ScGeBiTe4 (R3m)

The starting structure is that of GeBi2Te4 (R-3m), with 1/2 of the Bi replaced by Sc in one ordered arrangement.

We optimised the atoms and lattice with plane-wave rev-vdW-DF2 in VASP, keeping the symmetry. We then ran the hybrid HSE06 (VASP) and r2SCAN (VASP) on the result.

Computing times, on virtual CPUs of a shared AMD EPYC server
Method | k-points | One run
rev-vdW-DF2 (VASP) | 6×6×6 | 2 min on 4 CPUs
r2SCAN (VASP) | 6×6×6 | 2.2 min on 4 CPUs
HSE06 (VASP) | 4×4×4 | 5.6 min on 8 CPUs
One run is the wall time to compute the 7-atom cell from scratch, at fixed geometry with those k-points, plus any analysis of its bands, orbitals and charges, which differs between methods.

Spin-orbit coupling is left out of the properties listed below, though the crystal holds Bi and Te.

Property | Method and value
Band gap (eV) | rev-vdW-DF2 gives 0.66, HSE06 gives 1.06, r2SCAN gives 0.84
Formation energy (eV/atom) | rev-vdW-DF2 gives −0.531
Volume per atom (Å³) | rev-vdW-DF2 gives 30.56
Harmonic-mean electron mass (m_e) | rev-vdW-DF2 gives 0.496
Harmonic-mean hole mass (m_e) | rev-vdW-DF2 gives 0.24, r2SCAN gives 0.21

In rev-vdW-DF2 the gap is indirect; the valence edge is mainly Te p; the conduction edge is mainly Sc d.

At 0 K, local-orbital rev-vdW-DF2 in the program CP2K finds no imaginary vibration at the zone centre.

The crystal is trigonal (R3m). Its primitive cell in POSCAR format:
ScGeBiTe4
1.0
2.1216 3.6747 0
-2.1216 3.6747 0
0 -2.4498 13.7179
Sc Ge Te Bi
1 1 4 1
Direct
0.4236 0.4236 0.2708
0.0011 0.0011 0.0033
0.1273 0.1273 0.3819
0.8644 0.8644 0.5933
0.2958 0.2958 0.8873
0.7135 0.7135 0.1406
0.5743 0.5743 0.7228

Sc has 6 Te at 2.89 to 3.03 Å; Ge has 6 Te at 2.92 to 3.09 Å; Bi has 6 Te at 3.03 to 3.33 Å.